Relaxed structures from a DFT study of interstitial Ru in ZrO2 (Pca21)

They can include metastable forms and reference structures, such as a clean host or a free molecule. Learned potentials proposed many of the starting structures, and made any amorphous part.

A periodic cell (O64RuZr32, charge +4, net moment 2 μB), relaxed in DD-RSH-CAM:
97
Lattice="10.5722 0 0 5.2861 -10.1442 0 5.2861 0 -10.1948" pbc="T T T"
Zr 18.739 -6.174 -10.161
Zr 13.327 -6.013 -10.18
Zr 16.043 -3.88 -10.186
Zr 10.765 -3.818 -10.153
Zr 10.723 -8.917 -10.116
Zr 13.518 -1.246 -10.121
Zr 16.613 -8.888 -10.025
Ru 13.97 -8.806 -10.008
Zr 8.03 -1.493 -10.049
O 12.615 -9.885 -9.088
O 15.153 -10.046 -9.033
O 17.836 -10.062 -8.86
O 12.074 -5.141 -8.861
O 17.373 -5.114 -8.863
O 14.725 -4.993 -8.898
O 9.449 -4.895 -8.868
O 15.118 -0.068 -8.9
O 6.292 -2.562 -8.679
O 13.949 -7.469 -8.63
O 8.77 -7.343 -8.523
O 11.445 -2.705 -8.494
O 14.119 -2.373 -8.438
O 8.806 -2.292 -8.401
O 11.368 -7.843 -8.34
O 16.768 -7.766 -8.324
Zr 10.394 -6.274 -7.593
Zr 15.742 -6.223 -7.581
Zr 7.818 -3.88 -7.569
Zr 13.051 -3.838 -7.549
Zr 5.164 -1.355 -7.474
Zr 10.476 -1.239 -7.533
Zr 18.491 -8.753 -7.348
Zr 13.021 -8.729 -7.228
O 14.341 -10.061 -6.364
O 11.701 -0.068 -6.359
O 6.423 -0.046 -6.406
O 9.077 -10.087 -6.269
O 6.422 -5.201 -6.317
O 11.708 -5.21 -6.31
O 9.059 -4.953 -6.3
O 14.382 -4.951 -6.331
O 14.795 -7.487 -6.135
O 9.572 -7.48 -6.018
O 7.001 -2.731 -6.012
O 12.345 -2.781 -5.928
O 9.726 -2.3 -5.905
O 17.573 -7.82 -5.765
O 4.41 -2.338 -5.847
O 12.233 -7.798 -5.687
Zr 15.906 -8.953 -5.099
Zr 8.03 -1.231 -5.073
Zr 10.599 -8.98 -4.998
Zr 8.051 -6.243 -4.981
Zr 13.335 -6.201 -5.01
Zr 5.4 -3.89 -5.015
Zr 10.666 -3.883 -5.03
Zr 13.3 -1.253 -5.026
O 11.925 -0.173 -3.856
O 14.598 -9.992 -3.814
O 11.981 -5.256 -3.764
O 6.719 -5.191 -3.765
O 9.38 -4.968 -3.771
O 14.63 -4.928 -3.798
O 6.667 -0.182 -3.846
O 9.295 -10.007 -3.719
O 13.992 -7.33 -3.389
O 11.321 -2.817 -3.37
O 8.664 -2.264 -3.397
O 11.269 -7.962 -3.261
O 5.993 -7.9 -3.332
O 8.681 -7.348 -3.329
O 6.024 -2.812 -3.319
O 3.386 -2.261 -3.328
Zr 7.647 -8.989 -2.666
Zr 13.067 -8.992 -2.585
Zr 13.034 -3.896 -2.56
Zr 5.11 -6.261 -2.502
Zr 10.433 -6.315 -2.499
Zr 7.776 -3.833 -2.513
Zr 5.12 -1.212 -2.491
Zr 10.391 -1.169 -2.522
O 3.842 -4.879 -1.258
O 9.143 -4.92 -1.256
O 6.48 -0.156 -1.256
O 1.05 -0.039 -1.3
O 8.847 -10.052 -1.214
O 14.355 -9.989 -1.231
O 11.74 -5.26 -1.215
O 6.492 -5.198 -1.221
O 12.656 -7.803 -0.881
O 12.419 -2.88 -0.889
O 9.831 -2.289 -0.854
O 7.315 -7.831 -0.782
O 4.651 -7.244 -0.759
O 7.204 -2.825 -0.78
O 4.497 -2.232 -0.768
O 9.901 -7.48 -0.676

A periodic cell (O64RuZr32, charge +3, net moment 1 μB), relaxed in DD-RSH-CAM:
97
Lattice="10.5722 0 0 5.2861 -10.1442 0 5.2861 0 -10.1948" pbc="T T T"
Zr 18.722 -6.193 -10.167
Zr 16.048 -3.875 -10.189
Zr 10.754 -3.841 -10.166
Zr 13.477 -1.233 -10.154
Zr 10.709 -8.931 -10.138
Zr 16.474 -8.906 -10.087
Zr 8.09 -1.384 -10.148
Ru 13.878 -8.756 -9.937
O 12.476 -9.979 -9.047
O 15.066 -10.047 -9.008
O 20.246 -10.108 -8.864
O 12.053 -5.169 -8.881
O 17.353 -5.158 -8.887
O 9.422 -4.891 -8.891
O 14.701 -4.935 -8.908
O 12.384 -0.011 -8.878
O 13.91 -7.37 -8.516
O 8.721 -7.311 -8.468
O 11.373 -2.772 -8.453
O 6.152 -2.691 -8.548
O 16.719 -7.823 -8.355
O 14.015 -2.297 -8.401
O 8.732 -2.248 -8.422
O 11.307 -7.873 -8.344
Zr 10.395 -6.256 -7.603
Zr 15.737 -6.232 -7.61
Zr 7.797 -3.866 -7.604
Zr 13.044 -3.857 -7.574
Zr 10.457 -1.226 -7.566
Zr 18.458 -8.856 -7.469
Zr 5.103 -1.321 -7.5
Zr 12.97 -8.824 -7.339
O 14.348 -10.029 -6.37
O 6.402 -0.095 -6.387
O 11.713 -0.117 -6.358
O 9.072 -10.052 -6.275
O 6.447 -5.228 -6.341
O 11.734 -5.223 -6.329
O 9.078 -4.927 -6.328
O 14.398 -4.927 -6.35
O 14.971 -7.387 -6.01
O 9.714 -7.378 -5.922
O 7.09 -2.792 -5.932
O 12.403 -2.824 -5.886
O 9.775 -2.269 -5.887
O 7.118 -7.892 -5.789
O 4.463 -2.297 -5.827
O 12.343 -7.856 -5.704
Zr 15.954 -8.948 -5.104
Zr 10.688 -3.889 -5.051
Zr 8.06 -1.219 -5.074
Zr 10.636 -8.959 -5.007
Zr 8.075 -6.256 -5.03
Zr 13.369 -6.216 -5.038
Zr 5.433 -3.905 -5.043
Zr 13.317 -1.239 -5.031
O 14.635 -9.985 -3.814
O 11.997 -5.258 -3.782
O 6.732 -5.205 -3.789
O 9.386 -4.953 -3.789
O 14.65 -4.923 -3.804
O 6.702 -0.173 -3.835
O 11.966 -0.174 -3.837
O 9.326 -10.002 -3.746
O 13.986 -7.308 -3.351
O 8.667 -2.239 -3.358
O 6.009 -7.909 -3.329
O 8.683 -7.327 -3.312
O 6.027 -2.823 -3.316
O 11.316 -2.836 -3.343
O 3.379 -2.245 -3.303
O 11.279 -7.959 -3.244
Zr 7.698 -8.983 -2.648
Zr 13.087 -8.979 -2.587
Zr 13.041 -3.901 -2.557
Zr 5.123 -6.265 -2.513
Zr 10.427 -6.295 -2.518
Zr 7.773 -3.843 -2.538
Zr 5.134 -1.205 -2.518
Zr 10.41 -1.178 -2.529
O 3.848 -4.888 -1.265
O 9.158 -4.893 -1.274
O 6.521 -0.18 -1.262
O 1.101 -0.086 -1.282
O 8.93 -10.023 -1.245
O 14.389 -9.971 -1.234
O 11.752 -5.26 -1.236
O 6.499 -5.201 -1.245
O 7.249 -7.814 -0.783
O 12.624 -7.839 -0.846
O 4.628 -7.253 -0.753
O 7.223 -2.85 -0.763
O 12.459 -2.883 -0.835
O 4.553 -2.225 -0.781
O 9.855 -2.248 -0.807
O 9.836 -7.399 -0.638
Zr 8.067 -6.018 0

A periodic cell (O64RuZr32, charge +2), relaxed in DD-RSH-CAM:
97
Lattice="10.5722 0 0 5.2861 -10.1442 0 5.2861 0 -10.1948" pbc="T T T"
Zr 10.713 -8.926 -10.16
Zr 18.695 -6.209 -10.183
Zr 13.329 -6.089 -10.187
Zr 10.74 -3.851 -10.176
Zr 8.102 -1.361 -10.166
Zr 13.455 -1.223 -10.172
Zr 16.398 -8.919 -10.094
Ru 13.856 -8.752 -9.983
O 12.443 -9.99 -9.066
O 15.031 -10.091 -9.019
O 20.215 -10.091 -8.886
O 12.03 -5.179 -8.893
O 17.332 -5.172 -8.901
O 9.402 -4.896 -8.904
O 14.688 -4.909 -8.912
O 12.34 -0.036 -8.884
O 8.704 -7.305 -8.467
O 13.916 -7.313 -8.485
O 11.358 -2.788 -8.455
O 6.121 -2.713 -8.536
O 11.299 -7.864 -8.378
O 16.693 -7.836 -8.368
O 8.717 -2.256 -8.426
O 13.993 -2.278 -8.407
Zr 10.39 -6.249 -7.619
Zr 15.711 -6.231 -7.627
Zr 7.779 -3.871 -7.621
Zr 13.039 -3.862 -7.597
Zr 10.453 -1.222 -7.588
Zr 18.439 -8.869 -7.506
Zr 5.093 -1.306 -7.524
Zr 12.986 -8.825 -7.407
O 14.351 -10.017 -6.387
O 14.388 -4.92 -6.356
O 6.406 -0.098 -6.411
O 11.717 -0.123 -6.363
O 9.072 -10.04 -6.307
O 6.441 -5.224 -6.35
O 11.727 -5.219 -6.343
O 9.073 -4.919 -6.341
O 15.002 -7.363 -5.984
O 9.734 -7.357 -5.923
O 7.103 -2.796 -5.932
O 12.413 -2.828 -5.891
O 9.782 -2.255 -5.883
O 7.133 -7.897 -5.816
O 4.474 -2.283 -5.842
O 12.363 -7.858 -5.745
Zr 15.959 -8.944 -5.112
Zr 5.431 -3.901 -5.051
Zr 10.689 -3.884 -5.063
Zr 8.06 -1.21 -5.09
Zr 10.648 -8.955 -5.038
Zr 8.07 -6.257 -5.047
Zr 13.364 -6.222 -5.05
Zr 13.317 -1.225 -5.05
O 6.704 -0.167 -3.85
O 9.337 -10.003 -3.79
O 14.633 -9.983 -3.828
O 6.735 -5.206 -3.799
O 12.001 -5.247 -3.796
O 9.384 -4.948 -3.799
O 14.657 -4.928 -3.811
O 11.97 -0.172 -3.839
O 5.992 -7.907 -3.362
O 13.965 -7.304 -3.35
O 8.654 -2.234 -3.36
O 11.275 -7.95 -3.275
O 8.673 -7.328 -3.333
O 6.019 -2.826 -3.325
O 11.303 -2.836 -3.346
O 3.37 -2.25 -3.327
Zr 7.694 -8.976 -2.622
Zr 13.07 -8.972 -2.589
Zr 13.036 -3.895 -2.56
Zr 5.122 -6.271 -2.52
Zr 10.405 -6.298 -2.527
Zr 7.764 -3.847 -2.535
Zr 5.116 -1.196 -2.535
Zr 10.399 -1.176 -2.544
O 8.929 -10.082 -1.311
O 14.377 -9.973 -1.253
O 11.731 -5.255 -1.251
O 6.466 -5.184 -1.257
O 3.82 -4.902 -1.276
O 9.125 -4.916 -1.274
O 6.502 -0.18 -1.276
O 1.086 -0.089 -1.294
O 7.18 -7.769 -0.877
O 12.591 -7.849 -0.848
O 4.592 -7.261 -0.766
O 12.451 -2.877 -0.835
O 7.214 -2.844 -0.766
O 4.547 -2.252 -0.806
O 9.841 -2.249 -0.817
O 9.826 -7.407 -0.694
Zr 10.739 -3.879 -0.005

A periodic cell (O64RuZr32, charge +1, net moment 1 μB), relaxed in DD-RSH-CAM:
97
Lattice="10.5722 0 0 5.2861 -10.1442 0 5.2861 0 -10.1948" pbc="T T T"
Zr 10.688 -8.937 -10.154
Zr 18.695 -6.217 -10.178
Zr 13.348 -6.102 -10.19
Zr 10.733 -3.855 -10.172
Zr 16.022 -3.882 -10.187
Zr 13.412 -1.212 -10.168
Zr 16.32 -8.9 -10.091
Zr 8.069 -1.325 -10.121
Ru 13.821 -8.742 -10.001
O 14.896 -10.092 -8.981
O 20.044 -10.002 -8.885
O 12.034 -5.192 -8.894
O 17.323 -5.221 -8.906
O 9.401 -4.908 -8.902
O 14.675 -4.91 -8.904
O 12.21 -0.094 -8.873
O 6.801 -0.19 -8.838
O 11.281 -7.906 -8.395
O 8.688 -7.291 -8.43
O 13.898 -7.335 -8.449
O 6.061 -2.835 -8.443
O 11.348 -2.805 -8.433
O 8.701 -2.278 -8.397
O 13.989 -2.239 -8.404
O 16.66 -7.879 -8.348
Zr 18.425 -8.915 -7.551
Zr 10.406 -6.257 -7.613
Zr 15.7 -6.244 -7.621
Zr 7.765 -3.898 -7.611
Zr 13.058 -3.85 -7.604
Zr 5.149 -1.217 -7.618
Zr 10.451 -1.214 -7.592
Zr 12.945 -8.929 -7.469
O 14.364 -10.008 -6.37
O 6.447 -5.231 -6.353
O 14.392 -4.918 -6.36
O 11.743 -0.14 -6.356
O 9.107 -10.013 -6.326
O 11.743 -5.216 -6.349
O 9.096 -4.926 -6.346
O 6.422 -0.129 -6.307
O 9.794 -7.325 -5.888
O 15.075 -7.322 -5.92
O 7.174 -2.838 -5.869
O 12.455 -2.833 -5.873
O 4.538 -2.249 -5.868
O 9.825 -2.234 -5.851
O 7.185 -7.921 -5.815
O 12.413 -7.878 -5.792
Zr 15.988 -8.948 -5.109
Zr 8.087 -6.267 -5.053
Zr 13.379 -6.24 -5.061
Zr 5.434 -3.873 -5.071
Zr 10.716 -3.883 -5.06
Zr 8.072 -1.205 -5.063
Zr 13.37 -1.217 -5.073
Zr 10.679 -8.94 -5.019
O 9.365 -10 -3.79
O 14.66 -9.978 -3.812
O 6.746 -5.218 -3.799
O 12.03 -5.229 -3.808
O 9.385 -4.925 -3.802
O 14.68 -4.925 -3.81
O 6.733 -0.159 -3.799
O 11.999 -0.18 -3.826
O 6.001 -7.912 -3.365
O 11.308 -7.927 -3.278
O 8.688 -7.326 -3.332
O 13.966 -7.296 -3.327
O 6.022 -2.825 -3.317
O 11.305 -2.844 -3.312
O 3.386 -2.25 -3.338
O 8.664 -2.215 -3.315
Zr 7.703 -8.965 -2.609
Zr 13.079 -8.963 -2.562
Zr 13.054 -3.89 -2.552
Zr 5.139 -6.268 -2.526
Zr 10.42 -6.276 -2.519
Zr 7.763 -3.85 -2.541
Zr 5.111 -1.2 -2.512
Zr 10.413 -1.18 -2.526
O 8.921 -10.102 -1.311
O 6.472 -5.173 -1.258
O 11.765 -5.224 -1.263
O 3.836 -4.903 -1.268
O 9.124 -4.866 -1.268
O 1.088 -0.072 -1.265
O 14.37 -9.981 -1.249
O 6.475 -0.164 -1.25
O 7.159 -7.737 -0.916
O 12.58 -7.873 -0.801
O 4.579 -7.275 -0.764
O 12.457 -2.86 -0.801
O 7.204 -2.836 -0.764
O 4.54 -2.251 -0.78
O 9.856 -2.215 -0.76
O 9.907 -7.26 -0.734

A periodic cell (O64RuZr32), relaxed in DD-RSH-CAM:
97
Lattice="10.5722 0 0 5.2861 -10.1442 0 5.2861 0 -10.1948" pbc="T T T"
Zr 18.709 -6.23 -10.173
Zr 16.043 -3.868 -10.179
Zr 10.713 -3.829 -10.174
Zr 13.41 -1.181 -10.183
Zr 10.789 -8.956 -10.124
Zr 16.29 -8.904 -10.122
Zr 8.042 -1.184 -10.11
Ru 13.817 -8.65 -10.028
O 14.798 -10.041 -8.934
O 19.971 -9.968 -8.904
O 12.013 -5.199 -8.898
O 17.319 -5.249 -8.915
O 9.392 -4.901 -8.905
O 14.658 -4.903 -8.911
O 12.132 -0.132 -8.882
O 6.609 -0.388 -8.769
O 13.877 -7.317 -8.451
O 11.26 -7.948 -8.361
O 16.641 -7.898 -8.36
O 8.666 -7.273 -8.396
O 5.988 -2.938 -8.357
O 11.311 -2.829 -8.402
O 8.664 -2.251 -8.378
O 13.947 -2.231 -8.399
Zr 12.942 -9.029 -7.583
Zr 18.407 -8.943 -7.588
Zr 10.397 -6.255 -7.614
Zr 15.693 -6.247 -7.636
Zr 7.753 -3.893 -7.621
Zr 13.045 -3.866 -7.607
Zr 5.092 -1.231 -7.613
Zr 10.421 -1.212 -7.595
O 14.371 -10.019 -6.366
O 6.452 -5.253 -6.355
O 11.741 -5.221 -6.353
O 9.1 -4.933 -6.356
O 14.386 -4.931 -6.363
O 11.744 -0.153 -6.366
O 9.104 -10.025 -6.342
O 6.431 -0.164 -6.291
O 9.823 -7.315 -5.873
O 15.106 -7.312 -5.915
O 12.468 -2.845 -5.861
O 7.209 -7.941 -5.826
O 12.456 -7.904 -5.831
O 7.195 -2.866 -5.838
O 4.533 -2.264 -5.826
O 9.837 -2.233 -5.842
Zr 15.996 -8.953 -5.122
Zr 8.093 -6.272 -5.069
Zr 13.381 -6.273 -5.07
Zr 5.443 -3.898 -5.068
Zr 10.724 -3.886 -5.063
Zr 8.073 -1.202 -5.068
Zr 13.378 -1.217 -5.067
Zr 10.729 -8.939 -5.039
O 9.385 -9.999 -3.809
O 14.675 -9.982 -3.822
O 6.764 -5.222 -3.798
O 12.051 -5.219 -3.812
O 9.393 -4.916 -3.813
O 14.7 -4.934 -3.8
O 6.752 -0.156 -3.791
O 12.01 -0.175 -3.833
O 6.009 -7.91 -3.385
O 11.337 -7.916 -3.298
O 8.708 -7.319 -3.342
O 13.981 -7.299 -3.32
O 6.016 -2.826 -3.308
O 11.304 -2.846 -3.307
O 3.379 -2.23 -3.308
O 8.665 -2.206 -3.298
Zr 13.101 -8.967 -2.557
Zr 7.723 -8.947 -2.628
Zr 5.157 -6.28 -2.507
Zr 10.443 -6.261 -2.533
Zr 13.054 -3.875 -2.52
Zr 7.76 -3.845 -2.541
Zr 5.117 -1.196 -2.516
Zr 10.417 -1.179 -2.525
O 8.996 -10.013 -1.312
O 14.404 -9.99 -1.276
O 11.788 -5.206 -1.271
O 6.462 -5.142 -1.262
O 3.843 -4.897 -1.261
O 9.134 -4.839 -1.282
O 6.502 -0.165 -1.262
O 1.145 -0.106 -1.274
O 7.148 -7.689 -0.981
O 12.591 -7.89 -0.789
O 9.974 -7.196 -0.758
O 1.882 -2.828 -0.77
O 4.536 -2.205 -0.764
O 4.594 -7.282 -0.738
O 7.2 -2.824 -0.749
O 9.858 -2.204 -0.739
Zr 8.066 -6.075 -0.005

A periodic cell (O64RuZr32, charge -1, net moment 1 μB), relaxed in DD-RSH-CAM:
97
Lattice="10.5722 0 0 5.2861 -10.1442 0 5.2861 0 -10.1948" pbc="T T T"
Zr 16.194 -8.948 -10.151
Zr 18.673 -6.258 -10.161
Zr 13.321 -6.063 -10.153
Zr 16.027 -3.873 -10.174
Zr 10.678 -3.829 -10.156
Zr 13.396 -1.176 -10.187
Zr 10.857 -8.961 -10.092
Ru 13.686 -8.568 -10.062
Zr 8.037 -1.156 -10.144
O 14.703 -10.021 -8.939
O 19.933 -9.967 -8.915
O 17.283 -5.258 -8.902
O 11.969 -5.207 -8.87
O 9.351 -4.899 -8.891
O 14.623 -4.866 -8.907
O 12.059 -0.161 -8.898
O 6.583 -0.404 -8.771
O 16.592 -7.929 -8.375
O 8.621 -7.263 -8.363
O 11.282 -2.84 -8.375
O 8.642 -2.252 -8.385
O 13.914 -2.219 -8.379
O 11.208 -7.951 -8.285
O 13.895 -7.199 -8.272
O 5.958 -2.946 -8.347
Zr 12.933 -8.99 -7.593
Zr 18.364 -8.96 -7.62
Zr 15.662 -6.263 -7.627
Zr 10.361 -6.24 -7.592
Zr 7.724 -3.891 -7.619
Zr 13.028 -3.866 -7.59
Zr 5.07 -1.222 -7.614
Zr 10.383 -1.206 -7.608
O 9.089 -10.016 -6.363
O 14.367 -10.013 -6.374
O 11.736 -0.169 -6.374
O 6.443 -5.251 -6.328
O 11.724 -5.22 -6.335
O 9.078 -4.927 -6.342
O 14.38 -4.91 -6.334
O 6.424 -0.156 -6.294
O 7.203 -7.95 -5.845
O 12.459 -7.91 -5.785
O 9.818 -7.294 -5.837
O 15.123 -7.297 -5.849
O 7.181 -2.859 -5.837
O 12.46 -2.854 -5.84
O 4.531 -2.259 -5.816
O 9.827 -2.231 -5.839
Zr 15.997 -8.962 -5.12
Zr 8.068 -6.283 -5.061
Zr 8.061 -1.197 -5.079
Zr 13.374 -1.212 -5.075
Zr 10.72 -8.934 -5.045
Zr 13.39 -6.276 -5.049
Zr 5.431 -3.908 -5.049
Zr 10.713 -3.886 -5.05
O 9.379 -10.016 -3.851
O 14.661 -9.991 -3.834
O 6.767 -5.24 -3.772
O 12.047 -5.229 -3.797
O 14.706 -4.955 -3.772
O 9.388 -4.93 -3.805
O 6.739 -0.167 -3.791
O 12.003 -0.187 -3.83
O 5.994 -7.926 -3.399
O 11.31 -7.934 -3.272
O 8.691 -7.336 -3.333
O 13.962 -7.304 -3.275
O 6.01 -2.856 -3.299
O 11.285 -2.863 -3.29
O 3.368 -2.249 -3.314
O 8.647 -2.219 -3.303
Zr 7.721 -8.964 -2.594
Zr 13.085 -8.979 -2.541
Zr 5.158 -6.322 -2.458
Zr 10.416 -6.272 -2.525
Zr 7.743 -3.852 -2.522
Zr 13.05 -3.886 -2.505
Zr 5.113 -1.192 -2.536
Zr 10.398 -1.186 -2.533
O 9.105 -10.071 -1.379
O 14.399 -10.013 -1.297
O 11.761 -5.231 -1.259
O 9.116 -4.862 -1.276
O 1.16 -0.164 -1.286
O 6.508 -0.188 -1.266
O 6.428 -5.125 -1.237
O 3.812 -4.914 -1.239
O 7.046 -7.648 -1.052
O 12.544 -7.924 -0.763
O 1.875 -2.849 -0.754
O 4.524 -2.223 -0.762
O 4.554 -7.287 -0.693
O 9.922 -7.228 -0.744
O 7.19 -2.832 -0.726
O 9.839 -2.216 -0.739

A periodic cell (O64RuZr32, charge -2), relaxed in DD-RSH-CAM:
97
Lattice="10.5722 0 0 5.2861 -10.1442 0 5.2861 0 -10.1948" pbc="T T T"
Zr 18.685 -6.242 -10.157
Zr 10.698 -3.851 -10.163
Zr 16.001 -3.9 -10.191
Zr 7.973 -1.211 -10.153
Zr 13.37 -1.185 -10.171
Zr 10.913 -8.935 -10.094
Zr 16.206 -8.853 -10.064
Zr 13.372 -6.226 -9.998
O 14.679 -9.987 -9.012
O 19.944 -9.956 -8.941
O 17.292 -5.247 -8.886
O 9.352 -4.881 -8.88
O 14.643 -4.845 -8.868
O 12.065 -0.138 -8.882
O 11.962 -5.215 -8.845
O 6.598 -0.359 -8.787
O 5.993 -2.913 -8.385
O 11.31 -2.822 -8.38
O 8.656 -2.23 -8.364
O 13.93 -2.209 -8.367
O 11.246 -7.925 -8.265
O 16.586 -7.906 -8.284
O 8.637 -7.247 -8.345
O 13.886 -7.031 -8.007
Zr 13.02 -8.896 -7.679
Zr 18.399 -8.949 -7.604
Zr 10.382 -6.219 -7.582
Zr 7.73 -3.871 -7.609
Zr 13.042 -3.875 -7.589
Zr 5.099 -1.2 -7.637
Zr 10.392 -1.183 -7.645
Zr 15.689 -6.196 -7.548
O 9.133 -9.995 -6.386
O 14.416 -9.969 -6.426
O 11.777 -0.176 -6.398
O 6.483 -5.218 -6.295
O 11.751 -5.214 -6.324
O 9.105 -4.906 -6.335
O 14.424 -4.845 -6.287
O 6.479 -0.14 -6.327
O 9.847 -2.203 -5.858
O 7.244 -7.966 -5.813
O 9.849 -7.281 -5.83
O 15.188 -7.247 -5.759
O 12.474 -2.856 -5.842
O 7.189 -2.839 -5.84
O 4.57 -2.223 -5.832
O 12.503 -7.929 -5.748
Zr 16.005 -8.981 -5.141
Zr 10.748 -8.944 -5.073
Zr 13.42 -6.283 -5.052
Zr 10.723 -3.869 -5.051
Zr 8.07 -1.163 -5.115
Zr 13.395 -1.21 -5.093
Zr 8.093 -6.278 -5.046
Zr 5.435 -3.876 -5.01
O 9.391 -10.02 -3.891
O 14.639 -9.994 -3.868
O 11.972 -0.233 -3.869
O 6.785 -5.251 -3.757
O 12.05 -5.238 -3.801
O 14.724 -4.978 -3.751
O 9.399 -4.937 -3.801
O 6.73 -0.184 -3.797
O 5.953 -7.959 -3.413
O 3.379 -2.312 -3.387
O 11.277 -7.945 -3.258
O 8.684 -7.335 -3.332
O 5.998 -2.877 -3.268
O 11.274 -2.883 -3.293
O 8.624 -2.253 -3.346
O 13.936 -7.302 -3.244
Zr 7.669 -8.981 -2.641
Zr 10.34 -1.21 -2.555
Zr 13.034 -8.968 -2.546
Zr 10.397 -6.268 -2.517
Zr 7.756 -3.887 -2.482
Zr 13.053 -3.906 -2.526
Zr 5.085 -1.201 -2.525
Zr 5.174 -6.339 -2.444
O 3.563 -0.191 -1.541
O 14.257 -10.092 -1.349
O 11.759 -5.252 -1.255
O 1.001 -0.156 -1.312
O 6.412 -5.125 -1.237
O 3.806 -4.922 -1.233
O 9.11 -4.912 -1.247
O 6.364 -0.125 -1.241
O 7.026 -7.642 -1.113
O 12.416 -2.873 -0.794
O 9.804 -2.256 -0.755
O 12.552 -7.907 -0.74
O 4.551 -7.285 -0.673
O 9.928 -7.209 -0.695
O 7.174 -2.812 -0.738
O 4.52 -2.264 -0.74
Ru 8.392 -8.716 -0.132

A periodic cell (O64RuZr32, charge -2), relaxed in HSE06:
97
Lattice="10.5722 0 0 5.2861 -10.1442 0 5.2861 0 -10.1948" pbc="T T T"
Zr 18.685 -6.232 -10.17
Zr 10.698 -3.853 -10.173
Zr 7.978 -1.208 -10.165
Zr 13.376 -1.175 -10.186
Zr 10.906 -8.943 -10.115
Zr 16.211 -8.862 -10.076
Zr 13.365 -6.216 -10.018
O 14.656 -9.966 -9.015
O 19.926 -9.942 -8.941
O 17.266 -5.265 -8.894
O 11.941 -5.229 -8.852
O 9.329 -4.864 -8.886
O 14.619 -4.824 -8.875
O 12.046 -0.159 -8.886
O 6.582 -0.368 -8.806
O 5.98 -2.927 -8.365
O 11.295 -2.845 -8.354
O 11.227 -7.945 -8.255
O 16.568 -7.931 -8.27
O 8.617 -7.23 -8.323
O 8.64 -2.21 -8.34
O 13.916 -2.189 -8.348
O 13.867 -7.013 -7.991
Zr 13.016 -8.902 -7.694
Zr 10.394 -1.178 -7.661
Zr 18.397 -8.958 -7.616
Zr 10.376 -6.217 -7.597
Zr 15.685 -6.191 -7.563
Zr 7.73 -3.879 -7.621
Zr 13.038 -3.878 -7.598
Zr 5.095 -1.198 -7.642
O 9.157 -9.978 -6.389
O 14.433 -9.952 -6.432
O 11.8 -0.198 -6.4
O 6.504 -5.237 -6.304
O 11.775 -5.238 -6.33
O 9.127 -4.888 -6.339
O 14.445 -4.827 -6.293
O 6.502 -0.158 -6.341
O 7.257 -7.985 -5.795
O 9.863 -7.263 -5.812
O 7.202 -2.863 -5.817
O 12.484 -2.877 -5.818
O 4.586 -2.206 -5.81
O 9.861 -2.181 -5.835
O 12.514 -7.95 -5.729
O 15.198 -7.232 -5.749
Zr 16.007 -8.986 -5.156
Zr 10.748 -8.954 -5.086
Zr 8.095 -6.275 -5.059
Zr 13.421 -6.277 -5.067
Zr 10.723 -3.877 -5.066
Zr 8.073 -1.161 -5.126
Zr 13.397 -1.206 -5.106
Zr 5.439 -3.883 -5.018
O 9.366 -10.003 -3.893
O 14.617 -9.975 -3.873
O 11.951 -0.256 -3.873
O 6.759 -5.272 -3.761
O 12.023 -5.259 -3.809
O 14.701 -4.965 -3.756
O 9.372 -4.916 -3.804
O 6.708 -0.203 -3.805
O 5.934 -7.98 -3.405
O 3.367 -2.29 -3.365
O 8.673 -7.317 -3.318
O 11.261 -2.906 -3.271
O 8.61 -2.229 -3.321
O 11.265 -7.965 -3.241
O 13.923 -7.283 -3.223
O 5.985 -2.898 -3.247
Zr 7.669 -8.989 -2.653
Zr 13.036 -8.973 -2.556
Zr 10.345 -1.203 -2.571
Zr 5.178 -6.338 -2.453
Zr 10.394 -6.266 -2.533
Zr 7.755 -3.892 -2.497
Zr 13.054 -3.915 -2.54
Zr 5.092 -1.198 -2.539
O 3.597 -0.164 -1.532
O 14.301 -10.056 -1.341
O 11.782 -5.273 -1.262
O 9.134 -4.893 -1.256
O 1.032 -0.177 -1.322
O 6.44 -5.136 -1.235
O 3.83 -4.903 -1.241
O 6.397 -0.142 -1.246
O 7.017 -7.646 -1.117
O 12.434 -2.893 -0.777
O 12.567 -7.921 -0.723
O 4.557 -7.267 -0.653
O 9.935 -7.194 -0.68
O 7.193 -2.83 -0.716
O 4.537 -2.238 -0.715
O 9.821 -2.232 -0.731
Ru 8.386 -8.699 -0.14
Zr 10.719 -3.905 -0.009
